Relaxed structures from a DFT study of H on N's site in Si2ON2 (Cmc21)

They can include metastable forms and reference structures, such as a clean host or a free molecule. Learned potentials proposed many of the starting structures, and made any amorphous part.

A periodic cell (HN63O32Si64, charge -2), relaxed in r2SCAN:
160
Lattice="-8.8846 0 9.712 8.8846 0 9.712 -8.8846 11.0019 0" pbc="T T T"
Si -2.878 3.565 0.005
N -6.383 7.556 0.796
H 0.88 0.851 2.264
Si -2.858 1.884 2.429
Si -1.556 4.653 2.434
Si -6.027 7.431 2.475
O -9.009 9.504 2.577
Si -7.512 10.264 2.635
O -4.443 7.059 2.682
N -1.949 0.622 3.157
N -2.471 3.398 3.186
N -6.939 6.161 3.22
N -6.41 8.9 3.221
Si 1.716 0.702 4.467
Si -1.456 0.801 4.803
O 0.115 1.133 4.877
Si -2.832 3.533 4.863
Si -6.005 3.568 4.906
Si -7.305 6.329 4.888
Si -1.571 6.307 4.867
Si -2.863 9.049 4.861
Si -11.765 9.087 4.869
Si -6.02 9.073 4.865
O -4.413 3.836 5.122
O -8.888 6.631 5.119
O -4.423 9.335 5.11
N -2.407 2.032 5.607
N 2.482 2.078 5.588
N -1.935 4.796 5.62
N -2.497 7.54 5.622
N -10.78 10.307 5.598
N -6.41 2.077 5.681
N -6.918 4.822 5.654
N -6.397 7.563 5.652
N -6.813 10.357 5.652
Si 2.822 1.929 7.238
Si -2.837 1.899 7.273
Si -7.296 4.677 7.328
Si -1.569 4.661 7.298
Si 1.578 4.688 7.315
Si -11.758 7.424 7.294
Si -6.027 7.442 7.314
Si -2.881 7.406 7.291
Si -10.421 10.164 7.278
Si -7.271 10.215 7.265
Si -1.587 10.169 7.29
Si -6.014 1.918 7.364
O -4.418 1.606 7.506
O 4.402 1.617 7.544
O -8.879 4.353 7.549
O -4.452 7.092 7.549
O -8.85 9.854 7.509
O 0.002 4.364 7.554
N -2.482 3.41 8.046
N -10.838 6.171 8.045
N -11.359 8.929 8.046
N -2.504 8.913 8.038
N -1.925 0.663 8.05
N 1.931 0.705 8.072
N -6.369 3.449 8.09
N 2.483 3.436 8.063
N -6.947 6.198 8.073
N -1.958 6.167 8.055
N 1.942 6.193 8.084
N -6.394 8.947 8.074
N -6.901 0.685 8.159
Si -1.578 0.819 9.73
Si 1.568 0.844 9.734
Si 7.288 0.815 9.692
Si -2.874 3.564 9.72
Si 2.86 3.577 9.728
Si -10.465 6.316 9.719
Si -1.581 6.316 9.73
Si -7.318 6.351 9.742
Si -11.757 9.069 9.72
Si -6.036 9.099 9.737
Si -2.889 9.064 9.709
O -8.924 1.179 9.813
Si -6.01 3.589 9.778
Si 1.572 6.334 9.757
Si -14.926 9.109 9.817
Si -7.326 0.839 9.888
O -0.01 1.159 9.995
O -4.428 3.944 9.962
O 4.437 3.907 9.969
O -0.011 6.646 9.976
O -8.899 6.66 9.968
O -13.322 9.389 9.976
O -4.457 9.395 9.972
N -1.982 10.313 10.446
N -6.389 2.122 10.546
N -2.523 2.051 10.477
N 2.491 2.078 10.507
N 6.36 2.052 10.464
N -10.826 4.802 10.473
N -1.93 4.797 10.477
N 1.936 4.812 10.502
N -6.926 4.866 10.503
N -11.391 7.553 10.473
N -6.423 7.608 10.509
N -2.528 7.55 10.476
N -10.817 10.302 10.477
N -6.94 10.345 10.51
N -15.81 10.33 10.615
Si -11.764 7.4 12.148
Si -1.608 10.097 12.116
Si -2.939 1.909 12.153
Si 2.872 1.927 12.177
Si -7.292 4.732 12.179
Si -1.581 4.655 12.156
Si 1.571 4.664 12.178
Si -2.914 7.402 12.153
Si -6.042 7.457 12.18
Si -10.462 10.168 12.154
Si -7.308 10.198 12.183
Si -6.151 1.943 12.313
O -4.496 1.61 12.406
O 4.446 1.595 12.409
O -0.007 4.333 12.416
O -8.867 4.363 12.394
O -4.483 7.053 12.392
O -8.883 9.867 12.417
N -1.973 0.673 12.901
N 1.943 0.698 12.949
N -2.516 3.421 12.906
N 2.501 3.428 12.942
N -6.299 3.592 12.922
N -10.825 6.161 12.904
N -1.96 6.173 12.904
N -7.005 6.262 12.933
N -11.367 8.906 12.9
N -2.622 8.927 12.894
N -6.367 8.973 12.948
Si -1.596 0.819 14.573
Si 1.56 0.842 14.625
Si -6.017 3.591 14.609
Si -2.891 3.577 14.58
Si -1.576 6.32 14.577
Si -7.319 6.357 14.617
Si -6.019 9.111 14.634
O -0.023 1.157 14.824
O -4.435 3.949 14.878
O -8.898 6.661 14.861
O -4.444 9.427 14.899
N -2.526 2.058 15.325
N -1.93 4.804 15.328
N -2.51 7.562 15.329
N -10.82 10.297 15.321
N -6.931 4.858 15.366
N -6.404 7.604 15.381
N -6.946 10.346 15.396
Si -2.917 1.915 16.995
Si -1.57 4.66 17.003
Si -6.03 7.454 17.06
Si -7.309 10.212 17.089
O -4.448 7.127 17.271
O -8.896 9.885 17.274
N -2.012 0.662 17.74
N -2.504 3.421 17.755
N -6.41 8.946 17.834

A periodic cell (HN31O16Si32, charge -1, atomic moments summing to 0.5 μB), relaxed in r2SCAN:
80
Lattice="8.8846 -5.5009 0 -8.8846 -5.5009 0 0 -5.5009 -9.712" pbc="T T T"
Si 2.924 -12.879 -9.698
Si -1.575 -10.196 -9.704
Si 1.578 -10.144 -9.685
Si -7.249 -10.133 -9.629
Si 2.871 -7.381 -9.631
O 0.031 -15.349 -9.529
O -4.411 -12.623 -9.462
O 4.495 -12.501 -9.497
O -0.008 -9.841 -9.443
N -2.471 -14.473 -8.975
N 2.603 -14.378 -8.982
N -1.922 -11.716 -8.962
N 6.997 -11.732 -8.989
N -2.561 -8.978 -8.969
N 1.974 -11.647 -8.934
N 2.488 -8.904 -8.911
N -6.865 -11.613 -8.797
Si -1.567 -11.845 -7.289
Si 1.595 -11.781 -7.26
H -7.682 -9.538 -7.324
Si -3.002 -9.131 -7.29
Si 2.903 -9.08 -7.253
Si 6.055 -9.138 -7.301
Si -1.567 -6.419 -7.31
Si -6.207 -9.049 -7.219
O 4.479 -9.45 -7.058
O -0.022 -6.844 -7.062
Si 1.554 -6.325 -7.08
O 0.014 -12.095 -7.031
O -4.575 -9.465 -7.03
N 6.971 -10.393 -6.566
N -2.569 -7.613 -6.552
N -2.434 -13.132 -6.542
N 2.535 -12.974 -6.494
N -2.021 -10.354 -6.535
N 1.952 -10.286 -6.492
N 2.58 -7.597 -6.466
Si 1.793 -4.766 -5.075
Si -1.589 -10.189 -4.874
Si 6.12 -7.5 -4.862
Si -2.868 -7.432 -4.863
Si -1.426 -4.735 -4.919
O 0.163 -4.447 -4.854
Si 1.573 -10.163 -4.821
Si 2.955 -7.468 -4.803
Si -6.001 -7.409 -4.816
O -0.016 -9.846 -4.639
O 4.549 -7.261 -4.566
O -4.419 -7.058 -4.56
N -1.901 -11.713 -4.115
N 1.963 -11.659 -4.051
N -2.519 -8.958 -4.109
N 6.567 -8.988 -4.109
N -6.376 -8.914 -4.074
N -1.862 -6.226 -4.129
N 2.143 -6.164 -4.059
N 2.485 -8.941 -4.04
Si -2.794 -3.622 -2.458
Si -2.869 -9.095 -2.43
Si 2.914 -9.076 -2.381
Si -1.504 -6.364 -2.446
Si -7.279 -6.3 -2.377
Si 1.659 -6.299 -2.432
Si 7.338 -6.344 -2.437
Si 2.861 -3.549 -2.408
O 4.505 -9.414 -2.251
O 0.025 -12.114 -2.155
O 0.077 -6.66 -2.235
O -4.441 -9.368 -2.147
N -1.957 -10.349 -1.683
N -2.441 -7.595 -1.68
N 6.442 -7.613 -1.691
N 2.563 -7.544 -1.657
N -1.902 -4.864 -1.675
N 2.02 -10.32 -1.6
N -6.396 -7.549 -1.601
N 1.957 -4.795 -1.638
Si -2.844 -7.456 -0.009
Si 7.351 -4.707 -0.017
Si -2.85 -1.946 -0.023

A periodic cell (HN31O16Si32, charge +2), relaxed in HSE06:
80
Lattice="8.8846 -5.5009 0 -8.8846 -5.5009 0 0 -5.5009 -9.712" pbc="T T T"
Si 2.846 -12.833 -9.691
Si -7.336 -10.127 -9.671
Si 1.48 -10.08 -9.682
O -4.374 -12.683 -9.457
O -0.081 -9.79 -9.467
O -0.017 -15.413 -9.412
O 4.42 -12.606 -9.432
N -2.461 -14.479 -8.988
N -1.915 -11.72 -8.97
N 6.921 -11.743 -8.999
N -2.59 -8.987 -8.963
N 2.413 -14.346 -8.891
N -6.866 -11.622 -8.947
N 1.974 -11.55 -8.915
N 2.213 -8.674 -8.779
Si 1.444 -7.15 -7.734
Si -1.573 -11.87 -7.294
Si 1.553 -11.772 -7.255
Si -2.893 -9.137 -7.281
Si 6.068 -9.135 -7.327
Si -5.935 -8.896 -7.291
Si -1.611 -6.412 -7.34
O 4.48 -9.498 -7.158
Si 2.937 -9.125 -7.195
O -0.017 -6.85 -7.197
O 0.008 -12.161 -7.034
O -4.491 -9.478 -6.984
N -2.481 -13.135 -6.552
N 6.971 -10.399 -6.576
N 2.524 -12.991 -6.483
N -1.973 -10.372 -6.536
N 1.938 -10.294 -6.474
N -2.532 -7.622 -6.544
N 2.52 -7.595 -6.499
H -6.825 -10.056 -6.352
Si -1.599 -10.212 -4.861
Si 6.03 -7.468 -4.878
Si -2.85 -7.445 -4.859
Si -1.561 -4.709 -4.906
Si 1.536 -10.121 -4.806
Si 2.871 -7.386 -4.833
Si -5.976 -7.322 -4.8
Si 1.601 -4.575 -4.755
O 0.036 -4.309 -4.809
O -0.039 -9.841 -4.614
O 4.454 -7.133 -4.646
O -4.404 -7.04 -4.587
N -1.93 -11.732 -4.117
N 1.959 -11.614 -4.054
N -2.535 -8.97 -4.119
N 6.399 -8.985 -4.129
N 2.432 -8.859 -4.06
N -6.361 -8.848 -4.069
N -1.866 -6.221 -4.137
N 2.006 -6.085 -4.092
Si -2.89 -3.613 -2.457
Si -2.846 -9.11 -2.438
Si 2.851 -9.034 -2.401
Si 7.317 -6.376 -2.441
Si -7.322 -6.279 -2.393
Si -1.549 -6.341 -2.448
Si 1.6 -6.259 -2.398
Si 2.914 -3.529 -2.394
O 0.012 -12.18 -2.163
O 4.414 -9.395 -2.21
O 0.036 -6.578 -2.19
O -4.424 -9.394 -2.142
N -1.929 -10.361 -1.698
N -2.439 -7.605 -1.698
N 6.372 -7.61 -1.693
N -6.339 -7.512 -1.668
N -1.986 -4.856 -1.688
N 1.928 -10.27 -1.625
N 2.499 -7.511 -1.642
N 1.952 -4.735 -1.62
Si -2.792 -7.474 -0.027
Si -5.924 -7.314 -0.045
Si -1.639 -4.698 -0.017
Si 7.312 -4.733 -0.028
Si -2.909 -1.968 -0.028

A periodic cell (HN31O16Si32, charge +1, net moment 1 μB), relaxed in HSE06:
80
Lattice="8.8846 -5.5009 0 -8.8846 -5.5009 0 0 -5.5009 -9.712" pbc="T T T"
Si 2.817 -12.898 -9.692
Si -7.348 -10.166 -9.658
Si 2.904 -7.394 -9.704
O -4.415 -12.564 -9.478
O -0.006 -9.806 -9.488
O -0.04 -15.414 -9.413
O 4.397 -12.675 -9.442
N -2.512 -14.433 -8.978
N -1.907 -11.691 -8.965
N 6.849 -11.695 -8.986
N -2.533 -8.96 -8.958
N 2.391 -14.391 -8.858
N -6.942 -11.681 -8.924
N 1.937 -11.631 -8.941
N 2.502 -8.9 -8.947
Si 1.414 -6.578 -7.351
Si -1.561 -11.839 -7.29
Si 1.558 -11.758 -7.271
Si -2.9 -9.119 -7.286
Si 2.9 -9.087 -7.284
Si 6.03 -9.093 -7.306
Si -1.679 -6.387 -7.327
Si -5.969 -8.918 -7.229
O -0.137 -6.905 -7.151
O 0.013 -12.143 -7.013
O -4.489 -9.491 -7.02
O 4.46 -9.415 -7.035
N 6.949 -10.36 -6.573
H 1.564 -5.236 -6.59
N -2.464 -13.098 -6.543
N 2.556 -12.945 -6.488
N -1.967 -10.34 -6.53
N 1.928 -10.269 -6.509
N -2.619 -7.59 -6.54
N 2.504 -7.58 -6.524
Si -1.595 -10.177 -4.857
Si 2.892 -7.405 -4.857
Si 6.05 -7.445 -4.871
Si -1.536 -4.686 -4.911
Si 1.651 -4.57 -4.864
Si 1.541 -10.114 -4.837
Si -2.874 -7.415 -4.849
Si -5.987 -7.309 -4.795
O 0.065 -4.317 -4.826
O -0.032 -9.818 -4.619
O 4.471 -7.146 -4.643
O -4.42 -7.017 -4.537
N -1.939 -11.692 -4.106
N 1.939 -11.605 -4.058
N 6.445 -8.952 -4.119
N -2.529 -8.936 -4.11
N 2.446 -8.869 -4.072
N -6.368 -8.838 -4.076
N -1.881 -6.19 -4.14
N 2.033 -6.086 -4.142
Si -1.544 -6.324 -2.453
Si 1.61 -6.282 -2.452
Si -2.867 -3.598 -2.454
Si -2.859 -9.073 -2.43
Si 2.86 -9.055 -2.411
Si -7.325 -6.284 -2.388
Si 7.304 -6.339 -2.43
Si 2.891 -3.529 -2.398
O 0.04 -6.609 -2.251
O -0.005 -12.143 -2.165
O -4.433 -9.366 -2.158
O 4.435 -9.401 -2.232
N -1.95 -10.327 -1.684
N -2.454 -7.568 -1.688
N 6.366 -7.586 -1.69
N -6.381 -7.526 -1.654
N 2.491 -7.541 -1.658
N -1.945 -4.83 -1.684
N 1.957 -4.781 -1.678
N 1.938 -10.281 -1.613
Si -2.846 -7.414 -0.018
Si -1.573 -4.672 -0.01
Si 7.273 -4.692 -0.008
Si 1.565 -4.628 -0.007
Si -2.917 -1.958 -0.024

A periodic cell (HN31O16Si32), relaxed in HSE06:
80
Lattice="8.8846 -5.5009 0 -8.8846 -5.5009 0 0 -5.5009 -9.712" pbc="T T T"
Si 1.591 -10.129 -9.701
Si 2.909 -7.376 -9.679
Si 2.791 -12.935 -9.633
Si -7.347 -10.16 -9.608
O 4.384 -12.727 -9.455
O -4.398 -12.553 -9.48
O 0.01 -9.813 -9.498
O -0.059 -15.452 -9.428
N -2.511 -14.44 -8.987
N -1.882 -11.697 -8.968
N 6.795 -11.698 -9.006
N -2.534 -8.972 -8.962
N -6.951 -11.689 -8.905
N 1.964 -11.618 -8.91
N 2.522 -8.893 -8.929
N 2.336 -14.393 -8.759
Si 1.295 -6.634 -7.371
Si -1.685 -6.457 -7.363
Si -1.53 -11.835 -7.291
Si -2.954 -9.131 -7.29
Si 2.916 -9.06 -7.261
Si 6.067 -9.116 -7.309
O -0.221 -7.198 -7.349
Si 1.611 -11.753 -7.232
O 0.044 -12.107 -7
O -4.518 -9.504 -7.033
O 4.486 -9.386 -7.016
Si -6.082 -9.033 -7.047
H 1.023 -5.398 -6.666
N -2.407 -13.121 -6.553
N 7.008 -10.401 -6.603
N 2.601 -12.917 -6.453
N -1.983 -10.344 -6.538
N 1.952 -10.245 -6.485
N -2.671 -7.595 -6.543
N 2.47 -7.557 -6.524
Si 1.767 -4.483 -5.007
Si -1.605 -10.175 -4.869
Si 6.074 -7.468 -4.89
Si -2.876 -7.399 -4.852
Si 2.886 -7.362 -4.867
Si -1.448 -4.694 -4.935
Si 1.545 -10.079 -4.82
Si -5.965 -7.266 -4.767
O 0.132 -4.302 -4.836
O 4.489 -7.189 -4.694
O -0.041 -9.815 -4.627
O -4.395 -6.958 -4.486
N -1.833 -6.198 -4.16
N 2.1 -6.012 -4.155
N -1.94 -11.697 -4.117
N 6.486 -8.973 -4.141
N -2.538 -8.932 -4.118
N 2.418 -8.816 -4.052
N 1.965 -11.552 -4.024
N -6.358 -8.774 -4.035
Si -1.51 -6.32 -2.468
Si 1.653 -6.241 -2.473
Si -2.855 -3.608 -2.481
Si -2.86 -9.062 -2.436
Si 2.853 -9.022 -2.394
Si -7.31 -6.25 -2.36
Si 7.307 -6.339 -2.441
Si 2.888 -3.491 -2.387
O 4.438 -9.383 -2.272
O 0.077 -6.575 -2.273
O 0.001 -12.113 -2.168
O -4.429 -9.322 -2.134
N -1.965 -10.331 -1.699
N -2.418 -7.565 -1.691
N 6.376 -7.598 -1.707
N -1.941 -4.835 -1.689
N 1.985 -4.76 -1.658
N 1.954 -10.254 -1.574
N -6.381 -7.498 -1.623
N 2.485 -7.522 -1.624
Si -2.83 -7.414 -0.021
Si -1.559 -4.672 -0.012
Si 7.257 -4.71 -0.021
Si -2.936 -1.982 -0.042

A periodic cell (HN31O16Si32, charge -1, net moment 1 μB), relaxed in HSE06:
80
Lattice="8.8846 -5.5009 0 -8.8846 -5.5009 0 0 -5.5009 -9.712" pbc="T T T"
Si -1.564 -10.191 -9.708
Si 1.589 -10.136 -9.685
Si 2.873 -7.382 -9.668
O -0.039 -15.358 -9.58
Si 2.844 -12.924 -9.636
Si -7.324 -10.16 -9.598
O 4.437 -12.651 -9.456
O -4.416 -12.587 -9.492
O 0.001 -9.844 -9.463
N -2.516 -14.458 -8.971
N -1.91 -11.712 -8.959
N 6.906 -11.714 -8.985
N -2.527 -8.974 -8.955
N -6.923 -11.673 -8.872
N 1.976 -11.627 -8.91
N 2.502 -8.896 -8.925
N 2.411 -14.383 -8.817
Si -1.542 -11.844 -7.284
Si -2.952 -9.124 -7.282
Si 6.025 -9.118 -7.295
Si -1.626 -6.429 -7.313
H 0.785 -4.855 -7.344
Si 1.611 -11.752 -7.236
Si 2.863 -9.003 -7.247
Si 1.351 -6.282 -7.206
Si -6.112 -9.052 -7.086
O -0.131 -7.019 -7.1
O 0.036 -12.106 -7.017
O -4.514 -9.476 -7.035
O 4.443 -9.363 -7.025
N 6.935 -10.394 -6.568
N -2.422 -13.122 -6.541
N 2.587 -12.927 -6.474
N -1.984 -10.347 -6.532
N 1.93 -10.237 -6.487
N -2.634 -7.596 -6.541
N 2.48 -7.503 -6.504
Si 1.775 -4.665 -5.099
Si -1.598 -10.181 -4.863
Si 6.083 -7.482 -4.872
Si -2.889 -7.417 -4.853
Si -1.448 -4.715 -4.925
O 0.138 -4.404 -4.871
Si 1.553 -10.11 -4.815
Si 2.897 -7.393 -4.848
Si -6.003 -7.345 -4.785
O -0.035 -9.834 -4.606
O 4.506 -7.232 -4.637
O -4.424 -7.024 -4.505
N -1.933 -11.703 -4.111
N 6.53 -8.973 -4.115
N -6.401 -8.864 -4.082
N -2.535 -8.945 -4.111
N -1.869 -6.21 -4.137
N 2.133 -6.083 -4.065
N 1.955 -11.601 -4.037
N 2.443 -8.865 -4.045
Si -1.515 -6.346 -2.455
Si -2.828 -3.615 -2.463
Si -2.891 -9.08 -2.435
Si 2.875 -9.049 -2.386
Si -7.298 -6.265 -2.365
Si 1.653 -6.278 -2.432
Si 7.309 -6.338 -2.434
Si 2.843 -3.527 -2.423
O 4.468 -9.388 -2.262
O 0.003 -12.084 -2.163
O -4.463 -9.337 -2.163
O 0.068 -6.621 -2.249
N -2.014 -10.352 -1.687
N -2.437 -7.586 -1.683
N 6.412 -7.61 -1.687
N -1.928 -4.853 -1.674
N 1.997 -10.287 -1.573
N -6.409 -7.535 -1.627
N 2.512 -7.547 -1.611
N 1.959 -4.779 -1.64
Si -2.851 -7.437 -0.013
Si 7.282 -4.703 -0.022
Si -2.886 -1.966 -0.019

A periodic cell (HN31O16Si32, charge -2), relaxed in HSE06:
80
Lattice="8.8846 -5.5009 0 -8.8846 -5.5009 0 0 -5.5009 -9.712" pbc="T T T"
Si 2.865 -12.904 -9.653
Si 1.582 -10.139 -9.681
O -0.03 -15.349 -9.601
Si 2.847 -7.38 -9.626
O -4.428 -12.608 -9.488
O 4.451 -12.568 -9.491
Si -7.308 -10.153 -9.534
O -0.01 -9.845 -9.463
N -2.502 -14.452 -8.978
N -1.937 -11.7 -8.964
N 6.918 -11.703 -8.997
N -2.539 -8.958 -8.97
N 2.486 -14.36 -8.874
N 1.964 -11.631 -8.913
N 2.491 -8.91 -8.907
N -6.893 -11.654 -8.791
H -7.884 -10.034 -7.423
Si -1.569 -11.834 -7.289
Si -2.988 -9.109 -7.294
Si 6.029 -9.127 -7.303
Si -1.6 -6.421 -7.325
Si 1.596 -11.768 -7.239
Si 2.87 -9.047 -7.234
O -4.538 -9.44 -7.058
O 4.455 -9.424 -7.05
Si -6.199 -9.075 -7.102
O -0.103 -6.973 -7.149
Si 1.412 -6.252 -7.06
O 0.008 -12.093 -7.034
N 6.952 -10.388 -6.576
N -2.615 -7.588 -6.551
N -2.445 -13.12 -6.547
N 2.55 -12.932 -6.476
N -2.01 -10.338 -6.54
N 1.929 -10.268 -6.474
N 2.509 -7.582 -6.468
Si 1.761 -4.782 -5.217
Si -1.607 -10.177 -4.874
Si 6.081 -7.491 -4.871
Si -2.901 -7.41 -4.866
Si -1.43 -4.717 -4.931
Si 1.555 -10.142 -4.803
Si -6.03 -7.393 -4.787
Si 2.9 -7.438 -4.818
O 0.141 -4.398 -4.847
O -0.04 -9.846 -4.618
O 4.512 -7.267 -4.601
O -4.44 -7.032 -4.532
N -1.94 -11.7 -4.121
N 6.534 -8.979 -4.118
N -6.411 -8.895 -4.079
N -2.538 -8.939 -4.117
N -1.88 -6.209 -4.139
N 1.948 -11.628 -4.019
N 2.444 -8.912 -4.014
N 2.149 -6.122 -4.046
Si -1.516 -6.344 -2.459
Si -2.829 -3.611 -2.468
Si -2.906 -9.072 -2.442
Si 2.869 -9.068 -2.353
Si 1.657 -6.28 -2.436
Si 7.305 -6.329 -2.443
Si 2.821 -3.53 -2.432
Si -7.299 -6.273 -2.342
O -0.007 -12.076 -2.16
O 4.472 -9.39 -2.247
O -4.472 -9.323 -2.154
O 0.063 -6.623 -2.245
N -2.021 -10.343 -1.696
N -2.446 -7.58 -1.687
N 6.414 -7.605 -1.698
N -1.93 -4.85 -1.679
N -6.437 -7.549 -1.59
N 2.512 -7.546 -1.618
N 1.957 -4.787 -1.628
N 2.005 -10.309 -1.537
Si -2.864 -7.437 -0.017
Si -1.577 -4.681 0
Si 7.296 -4.695 -0.033
Si -2.884 -1.944 -0.03

A periodic cell (HN31O16Si32, charge -3, net moment 1 μB), relaxed in HSE06:
80
Lattice="8.8846 -5.5009 0 -8.8846 -5.5009 0 0 -5.5009 -9.712" pbc="T T T"
Si 2.862 -12.939 -9.66
Si -1.576 -10.176 -9.707
Si 1.592 -10.163 -9.683
Si 2.82 -7.393 -9.657
O -0.028 -15.311 -9.636
Si -7.306 -10.17 -9.603
O -4.448 -12.616 -9.487
O 4.451 -12.574 -9.505
O -0.004 -9.869 -9.47
N -2.498 -14.442 -8.963
N -1.953 -11.691 -8.956
N 6.915 -11.676 -8.979
N -2.509 -8.936 -8.961
N 2.508 -14.41 -8.919
N -6.986 -11.698 -8.916
N 1.964 -11.659 -8.926
N 2.503 -8.928 -8.924
H -7.947 -10.014 -7.428
Si -1.557 -11.832 -7.284
Si -2.948 -9.087 -7.281
Si 6.034 -9.122 -7.285
Si -1.542 -6.398 -7.31
Si 1.623 -11.812 -7.245
Si 2.866 -9.026 -7.242
O -0.049 -6.931 -7.191
O 4.458 -9.422 -7.051
Si -6.207 -9.253 -7.113
Si 1.469 -6.098 -7.089
O 0.017 -12.107 -7.05
O -4.481 -9.393 -7.031
N -2.452 -13.106 -6.536
N 2.564 -12.992 -6.518
N 6.974 -10.367 -6.544
N -1.969 -10.328 -6.537
N 1.939 -10.282 -6.501
N -2.554 -7.572 -6.538
N 2.522 -7.552 -6.5
Si 1.624 -4.755 -5.199
Si -1.583 -10.176 -4.87
Si 6.045 -7.466 -4.866
Si -2.904 -7.419 -4.868
Si 2.877 -7.402 -4.85
Si -1.482 -4.706 -4.872
Si 1.581 -10.151 -4.829
Si -6.038 -7.436 -4.838
O -0.015 -9.853 -4.611
O 4.488 -7.186 -4.601
O -4.448 -7.07 -4.557
O 0.049 -4.381 -4.567
N -1.936 -11.698 -4.118
N 1.956 -11.648 -4.061
N 6.437 -8.969 -4.114
N -6.418 -8.907 -4.081
N -2.517 -8.941 -4.111
N 2.473 -8.908 -4.054
N -1.935 -6.207 -4.111
N 2.103 -6.126 -4.045
Si -2.857 -3.596 -2.451
Si 2.826 -3.545 -2.451
Si -2.903 -9.076 -2.44
Si 2.853 -9.059 -2.384
Si -7.289 -6.294 -2.385
Si -1.537 -6.338 -2.445
Si 1.636 -6.282 -2.44
Si 7.313 -6.331 -2.442
O 0 -12.096 -2.185
O -4.466 -9.351 -2.165
O 4.452 -9.376 -2.209
O 0.038 -6.622 -2.218
N -2.013 -10.343 -1.694
N -2.462 -7.582 -1.673
N 6.417 -7.595 -1.686
N -1.953 -4.841 -1.669
N 1.979 -10.31 -1.609
N -6.415 -7.56 -1.629
N 2.497 -7.551 -1.631
N 1.957 -4.793 -1.632
Si -2.882 -7.433 -0.004
Si 7.303 -4.679 -0.03
Si -2.876 -1.926 -0.014

A periodic cell (HN31O16Si32, charge -4), relaxed in HSE06:
80
Lattice="8.8846 -5.5009 0 -8.8846 -5.5009 0 0 -5.5009 -9.712" pbc="T T T"
Si 2.86 -12.974 -9.66
Si -2.889 -12.936 -9.703
Si -7.291 -10.193 -9.651
Si -1.574 -10.175 -9.698
Si 1.603 -10.184 -9.68
Si 2.808 -7.41 -9.684
O -0.015 -15.305 -9.605
O -4.455 -12.624 -9.473
O 4.45 -12.581 -9.516
O 0.002 -9.886 -9.474
N 2.532 -14.457 -8.962
N -2.488 -14.441 -8.951
N 6.908 -11.666 -8.965
N -2.491 -8.928 -8.952
N 1.807 -6.258 -9.047
N -1.958 -11.69 -8.948
N 1.963 -11.683 -8.93
N 2.519 -8.948 -8.935
Si -1.545 -11.833 -7.277
Si -2.949 -9.089 -7.271
Si 6.044 -9.126 -7.271
Si -1.507 -6.394 -7.298
Si 1.647 -11.837 -7.239
Si 2.87 -9.017 -7.248
O -0.009 -6.89 -7.221
O 0.026 -12.104 -7.052
H -7.979 -9.711 -7.14
Si -6.264 -9.438 -7.11
O 4.467 -9.425 -7.051
Si 1.561 -6.019 -7.123
O -4.466 -9.415 -7.035
N -2.45 -13.103 -6.528
N 2.589 -13.001 -6.53
N 6.982 -10.365 -6.519
N -1.949 -10.328 -6.53
N 1.941 -10.277 -6.517
N -2.526 -7.573 -6.53
N 2.552 -7.538 -6.515
Si 1.548 -4.706 -5.186
Si -1.564 -10.178 -4.866
Si -6.032 -7.459 -4.867
Si 6.033 -7.455 -4.86
Si -2.897 -7.428 -4.865
Si 2.868 -7.377 -4.862
Si 1.603 -10.157 -4.843
Si -1.495 -4.699 -4.838
O 0.004 -9.86 -4.606
O 4.483 -7.143 -4.597
O -4.439 -7.098 -4.548
O -0.001 -4.356 -4.414
N -1.928 -11.699 -4.111
N 1.975 -11.652 -4.082
N 6.391 -8.965 -4.107
N -6.432 -8.889 -4.054
N -2.492 -8.944 -4.099
N 2.493 -8.905 -4.077
N -1.949 -6.209 -4.095
N 2.075 -6.128 -4.044
Si 2.843 -3.557 -2.454
Si -2.888 -9.085 -2.432
Si 2.844 -9.048 -2.401
Si -7.27 -6.313 -2.411
Si -1.543 -6.335 -2.433
Si 1.63 -6.28 -2.444
Si 7.332 -6.338 -2.437
Si -2.869 -3.59 -2.438
O 0.016 -12.13 -2.205
O -4.446 -9.39 -2.168
O 4.442 -9.368 -2.194
O 0.028 -6.618 -2.191
N -1.981 -10.344 -1.686
N 1.956 -10.306 -1.665
N -6.365 -7.563 -1.659
N -2.467 -7.585 -1.663
N 6.424 -7.591 -1.676
N -1.969 -4.84 -1.657
N 2.491 -7.548 -1.639
N 1.965 -4.798 -1.628
Si 7.32 -4.678 -0.015
Si -2.874 -1.921 -0.001
